Relaxed structures: NbNiSi2

In NbNiSi2, every Ni atom was replaced by Co, Ru or Pt. Each began in the structure of NbNiSi2, and the atoms and the lattice relaxed within its symmetry.

NbNiSi2 (P4/nmm), spin-polarized, relaxed in HSE06:
{"group": "P4/nmm", "origin": 2, "cell": {"a": 3.555, "c": 8.615}, "sites": [["Nb", "2c", 0.25, 0.25, 0.7293], ["Ni", "2a", 0.25, 0.75, 0], ["Si", "2b", 0.25, 0.75, 0.5], ["Si", "2c", 0.25, 0.25, 0.1687]]}

NbNiSi2 (P4/nmm), spin-polarized, relaxed in HSE12s (doubtful):
{"group": "P4/nmm", "origin": 2, "cell": {"a": 3.571, "c": 8.54}, "sites": [["Nb", "2c", 0.25, 0.25, 0.7303], ["Ni", "2a", 0.25, 0.75, 0], ["Si", "2b", 0.25, 0.75, 0.5], ["Si", "2c", 0.25, 0.25, 0.1702]]}

NbCoSi2 (P4/nmm), relaxed in PBEsol:
{"group": "P4/nmm", "origin": 2, "cell": {"a": 3.574, "c": 8.408}, "sites": [["Co", "2a", 0.25, 0.75, 0], ["Nb", "2c", 0.25, 0.25, 0.7367], ["Si", "2b", 0.25, 0.75, 0.5], ["Si", "2c", 0.25, 0.25, 0.1632]]}

NbCoSi2 (P4/nmm), relaxed in HSE06:
{"group": "P4/nmm", "origin": 2, "cell": {"a": 3.568, "c": 8.451}, "sites": [["Co", "2a", 0.25, 0.75, 0], ["Nb", "2c", 0.25, 0.25, 0.7353], ["Si", "2b", 0.25, 0.75, 0.5], ["Si", "2c", 0.25, 0.25, 0.1585]]}

NbCoSi2 (P4/nmm), relaxed in HSE12s:
{"group": "P4/nmm", "origin": 2, "cell": {"a": 3.563, "c": 8.425}, "sites": [["Co", "2a", 0.25, 0.75, 0], ["Nb", "2c", 0.25, 0.25, 0.7356], ["Si", "2b", 0.25, 0.75, 0.5], ["Si", "2c", 0.25, 0.25, 0.1571]]}

NbRuSi2 (P4/nmm), relaxed in PBEsol:
{"group": "P4/nmm", "origin": 2, "cell": {"a": 3.746, "c": 8.35}, "sites": [["Nb", "2c", 0.25, 0.25, 0.7383], ["Ru", "2a", 0.25, 0.75, 0], ["Si", "2b", 0.25, 0.75, 0.5], ["Si", "2c", 0.25, 0.25, 0.1834]]}

NbRuSi2 (P4/nmm), relaxed in HSE06:
{"group": "P4/nmm", "origin": 2, "cell": {"a": 3.768, "c": 8.32}, "sites": [["Nb", "2c", 0.25, 0.25, 0.7397], ["Ru", "2a", 0.25, 0.75, 0], ["Si", "2b", 0.25, 0.75, 0.5], ["Si", "2c", 0.25, 0.25, 0.1763]]}

NbRuSi2 (P4/nmm), relaxed in HSE12s:
{"group": "P4/nmm", "origin": 2, "cell": {"a": 3.768, "c": 8.288}, "sites": [["Nb", "2c", 0.25, 0.25, 0.7404], ["Ru", "2a", 0.25, 0.75, 0], ["Si", "2b", 0.25, 0.75, 0.5], ["Si", "2c", 0.25, 0.25, 0.1742]]}

NbPtSi2 (P4/nmm), relaxed in HSE06:
{"group": "P4/nmm", "origin": 2, "cell": {"a": 3.693, "c": 8.855}, "sites": [["Nb", "2c", 0.25, 0.25, 0.7187], ["Pt", "2a", 0.25, 0.75, 0], ["Si", "2b", 0.25, 0.75, 0.5], ["Si", "2c", 0.25, 0.25, 0.1897]]}

NbPtSi2 (P4/nmm), relaxed in HSE12s:
{"group": "P4/nmm", "origin": 2, "cell": {"a": 3.686, "c": 8.842}, "sites": [["Nb", "2c", 0.25, 0.25, 0.7189], ["Pt", "2a", 0.25, 0.75, 0], ["Si", "2b", 0.25, 0.75, 0.5], ["Si", "2c", 0.25, 0.25, 0.1898]]}

NbPtSi2 (P4/nmm), held on the lattice of NbNiSi2, relaxed in r2SCAN:
{"group": "P4/nmm", "origin": 2, "cell": {"a": 3.558, "c": 8.679}, "sites": [["Nb", "2c", 0.25, 0.25, 0.7188], ["Pt", "2a", 0.25, 0.75, 0], ["Si", "2b", 0.25, 0.75, 0.5], ["Si", "2c", 0.25, 0.25, 0.1964]]}

NbPtSi2 (P4/nmm), held on the lattice of NbNiSi2, relaxed in PBEsol:
{"group": "P4/nmm", "origin": 2, "cell": {"a": 3.547, "c": 8.599}, "sites": [["Nb", "2c", 0.25, 0.25, 0.7198], ["Pt", "2a", 0.25, 0.75, 0], ["Si", "2b", 0.25, 0.75, 0.5], ["Si", "2c", 0.25, 0.25, 0.1991]]}

NbPtSi2 (P4/nmm), held on the lattice of NbNiSi2, relaxed in HSE06:
{"group": "P4/nmm", "origin": 2, "cell": {"a": 3.555, "c": 8.615}, "sites": [["Nb", "2c", 0.25, 0.25, 0.7194], ["Pt", "2a", 0.25, 0.75, 0], ["Si", "2b", 0.25, 0.75, 0.5], ["Si", "2c", 0.25, 0.25, 0.1974]]}

NbPtSi2 (P4/nmm), held on the lattice of NbNiSi2, relaxed in HSE12s:
{"group": "P4/nmm", "origin": 2, "cell": {"a": 3.572, "c": 8.54}, "sites": [["Nb", "2c", 0.25, 0.25, 0.7202], ["Pt", "2a", 0.25, 0.75, 0], ["Si", "2b", 0.25, 0.75, 0.5], ["Si", "2c", 0.25, 0.25, 0.1978]]}
